Computed properties of TaRhCu2 (I4/mmm)

This crystal was modelled from TaRuCu2 (I4/mmm) by replacing Ru by Rh.

Method
The geometry is from r2SCAN (our DFT code, 500 eV cutoff) under symmetry constraints. Values from PBEsol (our DFT code) follow a separate relaxation.

Computing times, on virtual CPUs of a shared AMD EPYC server
Method | k-points | One run
r2SCAN (our DFT code) | 11×11×11 | 43 s on 1 CPU
PBEsol (our DFT code) | 11×11×11 | 27 s on 1 CPU
SCAN (VASP) | 11×11×11 | not given
HLE17 (VASP) | 11×11×11 | not given
HSE06 (our DFT code) | 9×9×9 | 39 s on 4 CPUs
PBEsol+DMFT (w2dynamics) | 18×18×18 | not given
One run is the wall time to compute the 4-atom cell from scratch, at fixed geometry with those k-points, plus any analysis of its bands, orbitals and charges, which differs between methods. DMFT's k-points and times are for primitive cells, which can have fewer atoms, and one run covers its bands and all the iterations of its loop.

The plasma energy is the unscreened one, from the bands' slopes on the Fermi surface, which was sampled on a fine grid of its own, and not on the k-mesh. It is not the plasmon's energy, which is shifted by transitions between bands. Among metals that have been measured, Drude fits to optical data mostly come within 10% of such values for simple and noble metals. They are up to about 40% lower for transition metals and their compounds, and lower still for strongly correlated ones. The mean over directions is a root mean square, and can be far from the value in any one direction: here the values in the basal plane and along c differ by a factor of up to 1.8. Spin-orbit coupling can matter with Ta: in tests on metals with 5d elements, it lowered the plasma energy by 5% typically and 17% at most. The resistivity is only the part that phonons cause in a perfect, ordered crystal, by the Boltzmann equation with harmonic phonons and no thermal expansion. In tests, half of 74 compounds measured 1.1 to 2 times r2SCAN's value, or 1.2 to 2.1 times PBEsol's, in part from their defects. A quarter measured more, carbides often several times as much, and a few about a third less than was computed. Spin-orbit coupling is left out, and can matter with Ta: in tests with Ta, W, Re, Ir and Pt, leaving it out put the resistivity 4 to 36% low. The mean over directions is the inverse of the mean conductivity, and is near a polycrystal's value.

Structure
The crystal is tetragonal (I4/mmm). Its primitive cell in POSCAR format:
TaRhCu2
1.0
-3.716 0 0
0 3.716 0
1.858 -1.858 -3.944
Cu Rh Ta
2 1 1
Direct
0.75 0.25 0.5
0.25 0.75 0.5
0.5 0.5 0
0 0 0

Properties
Property | Method and value
Formation energy (eV/atom) | r2SCAN gives −0.170, PBEsol gives −0.163
Volume per atom (Å³) | r2SCAN gives 13.62, PBEsol gives 13.43
Resistivity from phonons at 300 K (mean over directions), in μΩ cm | r2SCAN gives 41.7, PBEsol gives 36.9
Drude plasma energy (mean over directions), in eV | r2SCAN gives 5.02, PBEsol gives 4.93

It has no band gap in r2SCAN. It has none in HSE06 either. Local-orbital vdW-DF in the program SIESTA disagrees on the volume per atom, giving 14.60 Å³. Dynamical mean-field theory (PBEsol+DMFT in w2dynamics; U = 4.5 eV and J = 0.67 eV on Rh d) describes the paramagnet at 600 K. Such results depend on U and J. The paramagnet is a Fermi liquid. It has a mass enhancement of 1.0 and no large unscreened d moment.

Stability
At 0 K, r2SCAN finds no imaginary vibration in a supercell of 256 atoms.